Relaxed structures: Ga4TeSeS2

In Ga4TeSeS2, one Te atom in 4 was replaced by Br or Sb. All runs used one cell of 32 atoms, in which the atoms and the lattice relaxed.

Ga4TeSeS2 (P3m1), relaxed in PBE+D3(BJ) (GPAW):
{"group": "P3m1", "cell": {"a": 3.78, "c": 15.734}, "sites": [["Ga", "1a", 0, 0, 0.4077], ["Ga", "1a", 0, 0, 0.563], ["Ga", "1b", "1/3", "2/3", 0.0891], ["Ga", "1b", "1/3", "2/3", 0.933], ["S", "1a", 0, 0, 0.153], ["S", "1c", "2/3", "1/3", 0.3433], ["Se", "1a", 0, 0, 0.8576], ["Te", "1c", "2/3", "1/3", 0.6533]]}

Br substituting for Te in Ga4TeSeS2 (P3m1), 1 in 4, relaxed in PBE+D3(BJ) (GPAW):
{"group": "P3m1", "cell": {"a": 7.539, "c": 15.76}, "sites": [["Br", "1a", 0, 0, 0.3659], ["Ga", "1b", "1/3", "2/3", 0.0671], ["Ga", "1b", "1/3", "2/3", 0.9106], ["Ga", "1c", "2/3", "1/3", 0.4371], ["Ga", "1c", "2/3", "1/3", 0.5937], ["Ga", "3d", 0.1686, 0.3372, 0.595], ["Ga", "3d", 0.1811, 0.3622, 0.4385], ["Ga", "3d", 0.332, 0.166, 0.0655], ["Ga", "3d", 0.3329, 0.1664, 0.9097], ["S", "1a", 0, 0, 0.6538], ["S", "1c", "2/3", "1/3", 0.8461], ["S", "3d", 0.167, 0.334, 0.8457], ["S", "3d", 0.5004, 0.0008, 0.6585], ["Se", "1c", "2/3", "1/3", 0.1404], ["Se", "3d", 0.166, 0.332, 0.1424], ["Te", "3d", 0.5025, 0.005, 0.3398]]}

Sb substituting for Te in Ga4TeSeS2 (P3m1), 1 in 4, spin-polarized, relaxed in PBE+D3(BJ) (GPAW):
{"group": "P3m1", "cell": {"a": 7.486, "c": 15.913}, "sites": [["Ga", "1b", "1/3", "2/3", 0.0645], ["Ga", "1b", "1/3", "2/3", 0.9107], ["Ga", "1c", "2/3", "1/3", 0.4391], ["Ga", "1c", "2/3", "1/3", 0.5928], ["Ga", "3d", 0.1554, 0.3109, 0.4393], ["Ga", "3d", 0.1654, 0.3308, 0.5929], ["Ga", "3d", 0.3334, 0.1667, 0.9115], ["Ga", "3d", 0.3338, 0.1669, 0.0659], ["S", "1a", 0, 0, 0.6603], ["S", "1c", "2/3", "1/3", 0.8468], ["S", "3d", 0.0001, 0.5, 0.6571], ["S", "3d", 0.1664, 0.3329, 0.8467], ["Sb", "1a", 0, 0, 0.3318], ["Se", "1c", "2/3", "1/3", 0.1421], ["Se", "3d", 0.1673, 0.3346, 0.1411], ["Te", "3d", 0.0038, 0.5019, 0.3495]]}
